Relaxed structures: NbN

In NbN, every Nb atom was replaced by Zr, Ta or W. Each began in the structure of NbN, and the atoms and the lattice relaxed within its symmetry.

NbN (P63/mmc), unstable to distortion according to a learned potential, relaxed in r2SCAN (VASP):
{"group": "P6_3/mmc", "cell": {"a": 2.991, "c": 11.18}, "sites": [["N", "2a", 0, 0, 0], ["N", "2c", "1/3", "2/3", 0.25], ["Nb", "4f", "1/3", "2/3", 0.6221]]}

NbN (P63/mmc), unstable to distortion according to a learned potential, relaxed in PBEsol (VASP):
{"group": "P6_3/mmc", "cell": {"a": 2.969, "c": 11.104}, "sites": [["N", "2a", 0, 0, 0], ["N", "2c", "1/3", "2/3", 0.25], ["Nb", "4f", "1/3", "2/3", 0.6216]]}

NbN (P63/mmc), unstable to distortion according to a learned potential, relaxed in r2SCAN-L (VASP):
{"group": "P6_3/mmc", "cell": {"a": 2.985, "c": 11.286}, "sites": [["N", "2a", 0, 0, 0], ["N", "2c", "1/3", "2/3", 0.25], ["Nb", "4f", "1/3", "2/3", 0.6224]]}

NbN (P63/mmc), unstable to distortion according to a learned potential, relaxed in rSCAN (VASP) (doubtful: differences from other cells or methods may come from unequal k-meshes, smearings or other settings):
{"group": "P6_3/mmc", "cell": {"a": 2.995, "c": 11.352}, "sites": [["N", "2a", 0, 0, 0], ["N", "2c", "1/3", "2/3", 0.25], ["Nb", "4f", "1/3", "2/3", 0.6225]]}

ZrN (P63/mmc), relaxed in r2SCAN (VASP):
{"group": "P6_3/mmc", "cell": {"a": 3.216, "c": 10.976}, "sites": [["N", "2a", 0, 0, 0], ["N", "2c", "1/3", "2/3", 0.25], ["Zr", "4f", "1/3", "2/3", 0.6173]]}

ZrN (P63/mmc), relaxed in PBEsol (VASP):
{"group": "P6_3/mmc", "cell": {"a": 3.189, "c": 10.932}, "sites": [["N", "2a", 0, 0, 0], ["N", "2c", "1/3", "2/3", 0.25], ["Zr", "4f", "1/3", "2/3", 0.6172]]}

ZrN (P63/mmc), relaxed in r2SCAN-L (VASP):
{"group": "P6_3/mmc", "cell": {"a": 3.218, "c": 10.993}, "sites": [["N", "2a", 0, 0, 0], ["N", "2c", "1/3", "2/3", 0.25], ["Zr", "4f", "1/3", "2/3", 0.6173]]}

ZrN (P63/mmc), relaxed in rSCAN (VASP):
{"group": "P6_3/mmc", "cell": {"a": 3.211, "c": 10.963}, "sites": [["N", "2a", 0, 0, 0], ["N", "2c", "1/3", "2/3", 0.25], ["Zr", "4f", "1/3", "2/3", 0.6173]]}

TaN (P63/mmc), unstable to distortion according to a learned potential, relaxed in r2SCAN (VASP):
{"group": "P6_3/mmc", "cell": {"a": 2.937, "c": 11.532}, "sites": [["N", "2a", 0, 0, 0], ["N", "2c", "1/3", "2/3", 0.25], ["Ta", "4f", "1/3", "2/3", 0.6232]]}

TaN (P63/mmc), unstable to distortion according to a learned potential, relaxed in PBEsol (VASP):
{"group": "P6_3/mmc", "cell": {"a": 2.927, "c": 11.415}, "sites": [["N", "2a", 0, 0, 0], ["N", "2c", "1/3", "2/3", 0.25], ["Ta", "4f", "1/3", "2/3", 0.6227]]}

TaN (P63/mmc), unstable to distortion according to a learned potential, relaxed in r2SCAN-L (VASP):
{"group": "P6_3/mmc", "cell": {"a": 2.941, "c": 11.587}, "sites": [["N", "2a", 0, 0, 0], ["N", "2c", "1/3", "2/3", 0.25], ["Ta", "4f", "1/3", "2/3", 0.6233]]}

TaN (P63/mmc), unstable to distortion according to a learned potential, relaxed in rSCAN (VASP):
{"group": "P6_3/mmc", "cell": {"a": 2.934, "c": 11.505}, "sites": [["N", "2a", 0, 0, 0], ["N", "2c", "1/3", "2/3", 0.25], ["Ta", "4f", "1/3", "2/3", 0.6231]]}

WN (P63/mmc), unstable to distortion according to a learned potential, relaxed in r2SCAN (VASP):
{"group": "P6_3/mmc", "cell": {"a": 2.82, "c": 11.776}, "sites": [["N", "2a", 0, 0, 0], ["N", "2c", "1/3", "2/3", 0.25], ["W", "4f", "1/3", "2/3", 0.6268]]}

WN (P63/mmc), unstable to distortion according to a learned potential, relaxed in PBEsol (VASP):
{"group": "P6_3/mmc", "cell": {"a": 2.814, "c": 11.648}, "sites": [["N", "2a", 0, 0, 0], ["N", "2c", "1/3", "2/3", 0.25], ["W", "4f", "1/3", "2/3", 0.6268]]}

WN (P63/mmc), unstable to distortion according to a learned potential, relaxed in r2SCAN-L (VASP):
{"group": "P6_3/mmc", "cell": {"a": 2.828, "c": 11.833}, "sites": [["N", "2a", 0, 0, 0], ["N", "2c", "1/3", "2/3", 0.25], ["W", "4f", "1/3", "2/3", 0.6268]]}

WN (P63/mmc), unstable to distortion according to a learned potential, relaxed in rSCAN (VASP):
{"group": "P6_3/mmc", "cell": {"a": 2.81, "c": 11.699}, "sites": [["N", "2a", 0, 0, 0], ["N", "2c", "1/3", "2/3", 0.25], ["W", "4f", "1/3", "2/3", 0.6269]]}

WN (P63/mmc), held on the lattice of NbN, relaxed in r2SCAN (VASP):
{"group": "P6_3/mmc", "cell": {"a": 2.991, "c": 11.177}, "sites": [["N", "2a", 0, 0, 0], ["N", "2c", "1/3", "2/3", 0.25], ["W", "4f", "1/3", "2/3", 0.6284]]}

WN (P63/mmc), held on the lattice of NbN, relaxed in PBEsol (VASP):
{"group": "P6_3/mmc", "cell": {"a": 2.969, "c": 11.104}, "sites": [["N", "2a", 0, 0, 0], ["N", "2c", "1/3", "2/3", 0.25], ["W", "4f", "1/3", "2/3", 0.6276]]}

WN (P63/mmc), held on the lattice of NbN, relaxed in r2SCAN-L (VASP):
{"group": "P6_3/mmc", "cell": {"a": 2.985, "c": 11.287}, "sites": [["N", "2a", 0, 0, 0], ["N", "2c", "1/3", "2/3", 0.25], ["W", "4f", "1/3", "2/3", 0.6282]]}

WN (P63/mmc), held on the lattice of NbN, relaxed in rSCAN (VASP):
{"group": "P6_3/mmc", "cell": {"a": 2.995, "c": 11.352}, "sites": [["N", "2a", 0, 0, 0], ["N", "2c", "1/3", "2/3", 0.25], ["W", "4f", "1/3", "2/3", 0.6289]]}
